Crystal record: Mg2NbIr (F-43m)

The starting structure is a calculated one from the Open Quantum Materials Database.

Structure relaxed by r2SCAN in our DFT code. Also run on that structure: the hybrid HSE06 (VASP). Relaxed separately: PBEsol (our DFT code) and the machine-learned potential PET-OMat-S.

Computing times, on virtual CPUs of a shared Intel Xeon server
Method | k-points | One run
r2SCAN (our DFT code) | 7×7×7 | 38 s on 1 CPU
r2SCAN (VASP) | 7×7×7 | not given
PBEsol (our DFT code) | 7×7×7 | 26 s on 1 CPU
r2SCAN+rVV10 (our DFT code) | 7×7×7 | 38 s on 1 CPU
HSE06 (VASP) | 4×4×4 | not given
PET-OMat-S | n/a | under 1 s on 1 CPU
PBEsol+DMFT (w2dynamics) | 8×8×8 | not given
One run is the wall time to compute the 4-atom cell from scratch, at fixed geometry with those k-points, plus any analysis of its bands, orbitals and charges, which differs between methods. DMFT's k-points and times are for primitive cells, which can have fewer atoms, and one run covers its bands and all the iterations of its loop.

Spin-orbit coupling is left out of the properties listed below, though the crystal holds Ir.

data_Mg2NbIr
_symmetry_space_group_name_H-M 'F-43m'
_symmetry_Int_Tables_number 216
_cell_length_a 6.398
_cell_length_b 6.398
_cell_length_c 6.398
_cell_angle_alpha 90
_cell_angle_beta 90
_cell_angle_gamma 90
loop_
_atom_site_label
_atom_site_fract_x
_atom_site_fract_y
_atom_site_fract_z
Mg1 0 0 0
Mg2 0.25 0.25 0.75
Nb1 0 0 0.5
Ir1 0.25 0.25 0.25

Property | Method and value
Band gap (eV) | r2SCAN gives 0.57, HSE06 gives 0.90, PBEsol gives 0.41
Formation energy (eV/atom) | r2SCAN gives −0.332, PBEsol gives −0.251, PET-OMat-S gives −0.288
Volume per atom (Å³) | r2SCAN gives 16.37, PBEsol gives 16.15, PET-OMat-S gives 16.69
Bulk modulus (GPa) | PBEsol gives 145, PET-OMat-S gives 137
Harmonic-mean electron mass (m_e) | r2SCAN gives 0.238, PBEsol gives 0.178
Harmonic-mean hole mass (m_e) | r2SCAN gives 0.48
Shear modulus (GPa) | PBEsol gives 66, PET-OMat-S gives 57
Debye temperature from elasticity (K) | PBEsol gives 366, PET-OMat-S gives 341

In r2SCAN the gap is indirect; the conduction edge is mainly Nb d. Dynamical mean-field theory (PBEsol+DMFT in w2dynamics; U = 3 eV and J = 0.48 eV on Nb d) describes the paramagnet at 600 K. Such results depend on U and J, and a gap is typically 0.6 eV off. The paramagnet is an insulator, whose states are 52% Nb d just below the gap and 65% just above. It has a gap of about 0.4 eV and no large unscreened d moment.

At 0 K, PBEsol finds no imaginary vibration at the zone centre.